Trigonal Co3Si2Te2 from first principles

Co3Si2Te2 was modelled from Co3Sn2Te2 (R-3m; itself made from Co3Sn2S2 by substitution) by replacing Sn by Si.

Method
Structure relaxed by r2SCAN in our DFT code. Also run on that structure: LDA (VASP). Relaxed separately: PBEsol (our DFT code) and the machine-learned potential MACE-MPA-0.

Computing times, on virtual CPUs of a shared Intel Xeon (Granite Rapids) server
Method | k-points | One run
r2SCAN (our DFT code) | 8×8×8 | 1.8 min on 1 CPU
r2SCAN (VASP) | 8×8×8 | not given
PBEsol (our DFT code) | 8×8×8 | 92 s on 1 CPU
LDA (VASP) | 8×8×8 | not given
r2SCAN+rVV10 (our DFT code) | 8×8×8 | 40 s on 1 CPU
MACE-MPA-0 | n/a | under 1 s on 1 CPU
One run is the wall time to compute the 7-atom cell from scratch, at fixed geometry with those k-points, plus any analysis of its bands, orbitals and charges, which differs between methods.

A machine-learned potential finds that this structure, once disturbed, distorts and gains at least 279 meV per atom. The properties listed below are for a state with no moment on Co. The density of states is a broadened average over interpolated bands, and can be 20% or more from the value at the Fermi level itself.

Structure
The crystal is trigonal (R-3m). Its primitive cell in extended XYZ format, in Å:
7
Lattice="2.5965 1.4991 4.6799 -2.5965 1.4991 4.6799 0 -2.9981 4.6799" pbc="T T T"
Co 1.298 0.75 2.34
Co -1.298 0.75 2.34
Co 0 -1.499 2.34
Si 0 0 7.02
Si 0 0 0
Te 0 0 9.821
Te 0 0 4.219

Properties
Property | Method and value
Formation energy (eV/atom) | r2SCAN gives 0.412, PBEsol gives 0.151, MACE-MPA-0 gives 0.158
Volume per atom (Å³) | r2SCAN gives 15.61, PBEsol gives 15.18, MACE-MPA-0 gives 16.49
Bulk modulus (GPa) | MACE-MPA-0 gives 86
Density of states at E_F (states/eV per atom) | r2SCAN gives 0.65, PBEsol gives 0.82, LDA gives 0.85

It has no band gap in r2SCAN, and the states at the Fermi level are mainly Co d.

Stability
At 0 K, MACE-MPA-0 finds it unstable, with imaginary vibration at the zone centre (down to 182i cm⁻¹). In r2SCAN it is unstable against its elements.